Relaxed structures: MgZn2S3

One point defect at a time was put into MgZn2S3: S vacancy (next to 4 Zn); Zn vacancy (site 2 of 2); S interstitial. The perfect cell has 24 atoms. Its lattice was held, and the atoms relaxed.

MgZn2S3 (P3m1), relaxed in LDA (CP2K):
{"group": "P3m1", "cell": {"a": 3.824, "c": 9.407}, "sites": [["Mg", "1c", "2/3", "1/3", 0.6674], ["S", "1a", 0, 0, 0.2502], ["S", "1b", "1/3", "2/3", 0.5714], ["S", "1c", "2/3", "1/3", 0.9279], ["Zn", "1a", 0, 0, 0.006], ["Zn", "1b", "1/3", "2/3", 0.327]]}

A neutral S vacancy (next to 4 Zn) in MgZn2S3 (P3m1), 24-atom cell, relaxed in PBEsol (VASP):
23
Lattice="7.7007 0 0 -3.8503 6.669 0 0 0 9.4791" pbc="T T T"
Zn -1.849 3.262 0.02
Zn 0.091 6.626 0.024
S 0.068 2.047 0.597
S 2.097 5.567 0.603
S -1.87 5.515 0.684
S 3.872 2.202 0.778
Mg 0.005 2.179 3.078
Mg 1.961 5.564 3.084
Mg -1.956 5.567 3.152
Mg 3.736 2.289 3.258
S 5.726 1.135 4.023
S 0.018 4.428 3.973
S 1.841 1.077 4.204
S 3.834 4.532 4.215
Zn 5.287 1.389 6.228
Zn 0.093 4.381 6.313
Zn 1.681 0.894 6.586
Zn 3.922 4.802 6.603
S 1.99 3.294 7.107
S -1.904 3.395 7.149
S -0.044 6.609 7.15
Zn -3.656 6.538 8.852
Zn 1.932 3.319 9.421

A neutral S vacancy (next to 4 Zn) in MgZn2S3 (P3m1), 24-atom cell, relaxed in LDA (CP2K):
23
Lattice="7.6472 0 0 -3.8236 6.6227 0 0 0 9.4068" pbc="T T T"
Zn -1.839 3.241 0.014
Zn 0.086 6.578 0.017
S 0.064 2.028 0.567
S 2.085 5.533 0.568
S -1.866 5.48 0.655
S 3.842 2.187 0.755
Mg 0.016 2.156 3.057
Mg -1.932 5.533 3.13
Mg 1.953 5.526 3.055
Mg 3.723 2.278 3.247
S 5.697 1.123 4.01
S 0.023 4.394 3.955
S 1.838 1.07 4.196
S 3.813 4.509 4.201
Zn 5.269 1.365 6.204
Zn 0.083 4.355 6.276
Zn 1.659 0.891 6.552
Zn 3.879 4.756 6.562
S 1.969 3.272 7.051
S -1.9 3.376 7.093
S -0.054 6.564 7.095
Zn -3.635 6.498 8.755
Zn 1.914 3.296 9.346

A neutral Zn vacancy (site 2 of 2) in MgZn2S3 (P3m1), 24-atom cell, spin-polarized, relaxed in PBEsol (VASP):
{"group": "P3m1", "cell": {"a": 7.701, "c": 9.479}, "sites": [["Mg", "1c", "2/3", "1/3", 0.3351], ["Mg", "3d", 0.1718, 0.3437, 0.3361], ["S", "1a", 0, 0, 0.7488], ["S", "1b", "1/3", "2/3", 0.441], ["S", "1c", "2/3", "1/3", 0.0744], ["S", "3d", 0.1672, 0.3344, 0.0737], ["S", "3d", 0.3314, 0.1657, 0.4261], ["S", "3d", 0.5018, 0.0035, 0.7484], ["Zn", "1a", 0, 0, 0.9943], ["Zn", "3d", 0.3372, 0.1686, 0.6709], ["Zn", "3d", 0.5, 0, 0.9898]]}

A neutral Zn vacancy (site 2 of 2) in MgZn2S3 (P3m1), 24-atom cell, spin-polarized, relaxed in LDA (CP2K):
{"group": "P3m1", "cell": {"a": 7.647, "c": 9.407}, "sites": [["Mg", "1b", "1/3", "2/3", 0.3337], ["Mg", "3d", 0.3204, 0.1602, 0.3369], ["S", "1a", 0, 0, 0.4507], ["S", "1b", "1/3", "2/3", 0.0712], ["S", "1c", "2/3", "1/3", 0.7489], ["S", "3d", 0.1678, 0.3356, 0.7472], ["S", "3d", 0.332, 0.166, 0.0722], ["S", "3d", 0.501, 0.0019, 0.4271], ["Zn", "1c", "2/3", "1/3", 0.9944], ["Zn", "3d", 0.0039, 0.5019, 0.6715], ["Zn", "3d", 0.1664, 0.3328, 0.9883]]}

A neutral S interstitial in MgZn2S3 (P3m1), 24-atom cell, relaxed in PBEsol (VASP):
25
Lattice="7.7007 0 0 -3.8503 6.669 0 0 0 9.4791" pbc="T T T"
Zn 1.868 3.354 0.034
Zn -0.011 6.61 0.034
Zn 3.833 6.659 0.045
S 3.868 2.233 0.536
S -0.093 2.244 0.678
S -1.954 5.467 0.678
S 1.916 5.552 0.791
S 2.181 1.259 2.862
Mg 4.199 2.424 2.936
Mg -0.044 2.197 3.157
Mg -1.969 5.533 3.157
Mg 1.87 5.526 3.197
S 5.732 1.072 4.076
S -0.052 4.416 4.052
S 3.794 4.428 4.076
S 1.309 0.756 4.719
Zn 5.844 1.114 6.39
Zn 0.022 4.459 6.352
Zn 3.887 4.504 6.39
Zn 2.1 1.213 6.775
S -1.899 3.349 7.008
S 0.032 0.018 7.218
S 1.956 3.449 7.198
S 0.114 6.638 7.198
Zn 5.775 3.334 9.28

A neutral S interstitial in MgZn2S3 (P3m1), 24-atom cell, relaxed in LDA (CP2K):
25
Lattice="7.6472 0 0 -3.8236 6.6227 0 0 0 9.4068" pbc="T T T"
Zn 1.865 3.335 0.033
Zn -0.003 6.571 0.033
Zn 3.82 6.62 0.043
S 3.851 2.223 0.521
S -0.089 2.236 0.648
S -1.931 5.428 0.648
S 1.914 5.52 0.767
S 2.13 1.23 2.826
Mg 4.133 2.386 2.934
Mg -0.071 2.189 3.13
Mg -1.963 5.466 3.13
Mg 1.863 5.49 3.17
S -0.046 4.389 4.035
S 5.68 1.063 4.064
S 3.76 4.387 4.064
S 1.291 0.745 4.703
Zn 0.027 4.431 6.315
Zn 5.809 1.106 6.357
Zn 3.862 4.478 6.357
Zn 2.105 1.216 6.719
S -1.883 3.328 6.941
S 1.947 3.431 7.146
S 0.121 6.594 7.146
S 0.041 0.024 7.162
Zn -1.909 3.313 9.192
